Crystal record: Ca2CdZn3Te6 (P3m1)

This crystal was derived from Mg2CdZn3Te6 (P3m1; itself made from ZnTe by substitution) by replacing Mg by Ca.

Method
Our DFT code relaxed the cell in r2SCAN, with our DFT code's soft PAW datasets, plane waves to 500 eV, Gaussian smearing of 0.02 eV. That geometry also served for the hybrid HSE06 (our DFT code). A copy was also relaxed with PBEsol (our DFT code).

Computing times, on virtual CPUs of a shared AMD EPYC server
Method | k-points | One run
r2SCAN (our DFT code) | 7×7×1 | 78 s on 1 CPU
PBEsol (our DFT code) | 7×7×1 | 39 s on 1 CPU
r2SCAN+D4 (our DFT code) | 7×7×1 | 50 s on 1 CPU
DD-r2SCANH (VASP) | 4×4×1 | not given
HSE06 (our DFT code) | 4×4×1 | 76 s on 2 CPUs
One run is the wall time to compute the 12-atom cell from scratch, at fixed geometry with those k-points, plus any analysis of its bands, orbitals and charges, which differs between methods. One run of DD-r2SCANH (VASP) leaves out the run for its permittivity. Semilocal runs correct the energies, forces and stresses of HSE06 (our DFT code) for a coarse k-mesh, and a single run's time leaves them out.

A machine-learned potential finds that this structure, once disturbed, distorts and gains at least 42 meV per atom. Spin-orbit coupling is left out of the properties listed below, though the crystal holds Te. The HSE06 k-mesh is coarse, which can put its gap about 0.05 eV off.

Structure
The crystal is trigonal (P3m1). Its primitive cell in extended XYZ format, in Å:
12
Lattice="2.2569 -3.9091 0 2.2569 3.9091 0 0 0 23.238" pbc="T T T"
Ca 2.257 1.303 9.395
Ca 2.257 -1.303 13.886
Zn 2.257 -1.303 1.6
Zn 0 0 17.955
Zn 2.257 1.303 21.39
Cd 0 0 5.216
Te 0 0 2.398
Te 2.257 1.303 6.316
Te 2.257 -1.303 10.834
Te 0 0 15.31
Te 2.257 1.303 18.745
Te 2.257 -1.303 22.192

Stability
At 0 K, r2SCAN finds a vibration that is very soft or unstable.

Properties
Property | r2SCAN | HSE06 | PBEsol
Band gap (eV) | 1.61 | 2.02 | 1.12
Formation energy (eV/atom) | −0.864 | n/a | −0.660
Volume per atom (Å³) | 34.17 | n/a | 33.15
Harmonic-mean electron mass (m_e) | 0.157 | 0.156 | 0.122
Harmonic-mean hole mass (m_e) | 0.38 | 0.40 | 0.30
Long-wavelength refractive index | 2.52 | n/a | n/a

In r2SCAN the gap is direct; the valence edge is mainly Te p; the conduction edge is mainly Zn s and Te s. SCAN+rVV10 in the program VASP has no result, as its relaxation didn't settle in 14 steps.